Relaxed structures: In2GaAs3

In In2GaAs3, a fraction x of the In atoms was replaced by Al. Every composition used one cell of 12 atoms with 4 of these sites, and the atoms and the lattice relaxed.

AlIn3Ga2As6 (P1), relaxed in r2SCAN:
12
Lattice="2.0785 -6.2414 2.9457 -2.0781 -6.2424 -2.9482 4.156 -0.0013 -5.8934" pbc="T T T"
Ga 4.155 -12.445 -5.888
As 4.164 -1.97 -4.508
As 4.057 -10.499 -4.41
As 4.164 -6.252 -4.287
As -0.008 -6.129 -4.335
Al 2.073 -10.437 -2.95
Ga 2.08 -6.253 -2.943
In 2.072 -2.044 -2.943
As 2.073 -8.344 -1.623
As 2.175 -4.264 -1.483
In 0.008 -8.328 0
In 0.002 -4.187 -0.006

AlInGaAs3 (Cc), relaxed in r2SCAN:
{"group": "Cc", "cell": {"a": 7.116, "b": 12.339, "c": 7.112, "beta": 109.42}, "sites": [["Al", "4a", 0.2502, 0.4168, 0], ["As", "4a", 0.114, 0.0928, 0.611], ["As", "4a", 0.1181, 0.2599, 0.1307], ["As", "4a", 0.1427, 0.4184, 0.6326], ["Ga", "4a", 0.2495, 0.2538, 0.5001], ["In", "4a", 0.2505, 0.0858, 0.0005]]}

AlInGaAs3 (Cc), relaxed in PBEsol:
{"group": "Cc", "cell": {"a": 7.102, "b": 12.312, "c": 7.102, "beta": 109.47}, "sites": [["Al", "4a", 0.2499, 0.4168, 0], ["As", "4a", 0.1145, 0.0926, 0.6111], ["As", "4a", 0.1182, 0.2595, 0.131], ["As", "4a", 0.1423, 0.4181, 0.6324], ["Ga", "4a", 0.2497, 0.2537, 0.5001], ["In", "4a", 0.2505, 0.0859, 0.0004]]}

Al3InGa2As6 (P1), relaxed in r2SCAN:
12
Lattice="2.0305 -6.0927 2.8705 -2.0304 -6.0934 -2.8719 4.0605 -0.0007 -5.7421" pbc="T T T"
Al 4.056 -8.121 -5.745
Al 4.058 -4.093 -5.744
As 4.155 -2.031 -4.392
As 4.055 -10.14 -4.298
As 4.052 -6.103 -4.298
As 0.01 -5.982 -4.246
Al 2.034 -10.149 -2.874
Ga 2.032 -6.103 -2.867
In 2.032 -2.034 -2.87
As 1.933 -8.128 -1.503
As 2.037 -4.178 -1.366
Ga 0 -12.152 -0.002
